Relaxed structures: WMo3S6Se2

One point defect at a time was put into WMo3S6Se2: Se vacancy; H interstitial. The perfect cell has 24 atoms. Its lattice was held, and the atoms relaxed.

WMo3S6Se2 (Imm2), relaxed in rVV10:
{"group": "Imm2", "cell": {"a": 3.251, "b": 25.288, "c": 5.624}, "sites": [["Mo", "2b", 0, 0.5, 0.327], ["Mo", "4d", 0, 0.2501, 0.6667], ["S", "4d", 0, 0.0624, 0.667], ["S", "4d", 0, 0.1881, 0.3339], ["S", "4d", 0, 0.3119, 0.3326], ["Se", "4d", 0, 0.4321, 0.666], ["W", "2a", 0, 0, 0.3406]]}

A neutral Se vacancy in WMo3S6Se2 (Imm2), 24-atom cell, relaxed in r2SCAN+D3(BJ):
23
Lattice="3.203 0 -5.5414 3.203 0 5.5414 -1.6015 -12.5577 -2.7707" pbc="T T T"
S 1.567 -11.048 -4.635
Mo 1.601 -6.252 -4.615
S 3.202 -7.801 -3.694
S 3.207 -4.712 -3.691
W 3.268 -0.018 -3.68
Se 0 -10.86 -1.861
S 3.222 -1.576 -1.855
Se 3.203 -10.916 -1.817
Mo 0 -6.256 -1.844
Mo 3.203 -6.256 -1.844
Mo 4.805 -0.024 -0.962
S 1.602 -7.8 -0.919
S 4.804 -7.798 -0.918
S 1.601 -4.709 -0.919
S 4.804 -4.711 -0.924
Mo 1.602 -0.032 -0.904
S 1.636 -11.048 0.907
Mo 1.601 -6.257 0.926
Se 4.804 -1.693 0.919
S 3.204 -7.8 1.847
S 3.199 -4.711 1.851
W 3.138 -0.018 1.861
S 3.184 -1.576 3.687

A neutral Se vacancy in WMo3S6Se2 (Imm2), 24-atom cell, relaxed in rVV10:
23
Lattice="3.2514 0 -5.6244 3.2514 0 5.6244 -1.6257 -12.6438 -2.8122" pbc="T T T"
S 1.592 -11.116 -4.703
Mo 1.626 -6.293 -4.684
S 3.25 -7.865 -3.75
S 3.256 -4.73 -3.746
W 3.322 -0.023 -3.735
Se 0 -10.911 -1.89
Mo 0 -6.297 -1.872
Mo 3.251 -6.297 -1.872
S 3.269 -1.604 -1.881
Se 3.252 -10.975 -1.847
Mo 4.877 -0.029 -0.978
S 1.626 -7.863 -0.933
S 4.877 -7.861 -0.932
S 1.626 -4.728 -0.934
S 4.877 -4.73 -0.939
Mo 1.626 -0.036 -0.915
S 1.66 -11.116 0.922
Mo 1.626 -6.298 0.94
Se 4.877 -1.729 0.933
S 3.253 -7.863 1.874
S 3.247 -4.73 1.878
W 3.181 -0.023 1.89
S 3.234 -1.603 3.743

A neutral H interstitial in WMo3S6Se2 (Imm2), 24-atom cell, spin-polarized, relaxed in r2SCAN+D3(BJ):
25
Lattice="3.203 0 -5.5414 3.203 0 5.5414 -1.6015 -12.5577 -2.7707" pbc="T T T"
H 3.204 0 -5.423
S 1.604 -10.926 -4.547
Mo 1.6 -6.279 -4.545
S 3.203 -7.823 -3.625
S 3.202 -4.735 -3.62
W 3.201 0 -3.519
Se 0.014 -10.857 -1.766
Se 3.188 -10.856 -1.767
Mo 0.001 -6.281 -1.775
Mo 3.201 -6.279 -1.774
S 3.205 -1.631 -1.776
S 1.601 -4.733 -0.855
S 4.804 -4.735 -0.854
Mo 1.672 0 -0.916
Mo 4.739 0 -0.913
S 1.601 -7.825 -0.849
S 4.804 -7.823 -0.849
S 1.602 -10.989 0.991
Mo 1.602 -6.277 0.995
Se 1.616 -1.701 1.004
Se 4.789 -1.702 1.004
S 3.202 -7.824 1.916
S 3.203 -4.733 1.922
W 3.203 0 1.959
S 3.204 -1.569 3.761

A neutral H interstitial in WMo3S6Se2 (Imm2), 24-atom cell, spin-polarized, relaxed in rVV10:
25
Lattice="3.2514 0 -5.6244 3.2514 0 5.6244 -1.6257 -12.6438 -2.8122" pbc="T T T"
H 3.251 0 -5.504
S 1.626 -10.993 -4.615
Mo 1.624 -6.322 -4.613
S 3.251 -7.889 -3.679
S 3.251 -4.755 -3.674
W 3.251 0 -3.579
Se 0.018 -10.903 -1.791
Se 3.234 -10.902 -1.791
Mo 0.001 -6.324 -1.802
Mo 3.25 -6.321 -1.801
S 3.252 -1.65 -1.802
S 1.626 -7.891 -0.861
S 4.876 -7.889 -0.862
S 1.625 -4.753 -0.868
S 4.877 -4.754 -0.867
Mo 1.689 0 -0.927
Mo 4.816 0 -0.925
S 1.626 -11.046 1.002
Mo 1.627 -6.32 1.01
Se 1.643 -1.741 1.021
Se 4.86 -1.742 1.021
S 3.251 -7.891 1.945
S 3.252 -4.753 1.951
W 3.253 0 1.991
S 3.252 -1.598 3.814
